Relaxed structures: SnGeSe2

In a sheet of SnGeSe2, every Se atom was replaced by O, S or Te. Each began in the structure of SnGeSe2, and the atoms and the in-plane lattice relaxed within its symmetry.

A sheet of SnGeO2, relaxed in PBEsol (VASP):
4
Lattice="0 3.1257 0 -4.4568 0 0 0 0 15.1172" pbc="T T F"
Ge -3.571 0.781 6.399
O -2.556 2.344 7.056
O -0.184 0.781 8.004
Sn -1.365 2.344 8.805

A sheet of SnGeS2, relaxed in PBEsol (VASP):
4
Lattice="0 3.8605 0 -4.1442 0 0 0 0 15.5383" pbc="T T F"
Ge -3.628 0.965 6.485
S -1.997 2.895 6.624
S -3.973 0.965 8.837
Sn -1.683 2.895 9.167

A sheet of SnGeTe2, relaxed in PBEsol (VASP):
4
Lattice="0 4.3258 0 -4.423 0 0 0 0 15.8925" pbc="T T F"
Te -2.046 3.244 6.394
Ge -3.96 1.081 6.731
Sn -1.856 3.244 9.255
Te -4.178 1.081 9.446

A sheet of SnGeS2, held on the lattice of SnGeSe2, relaxed in PBEsol (VASP):
4
Lattice="0 4.0752 0 -4.2429 0 0 0 0 15.8978" pbc="T T F"
Ge -3.687 1.019 6.659
S -2.11 3.056 6.738
S -4.094 1.019 8.991
Sn -1.659 3.056 9.239
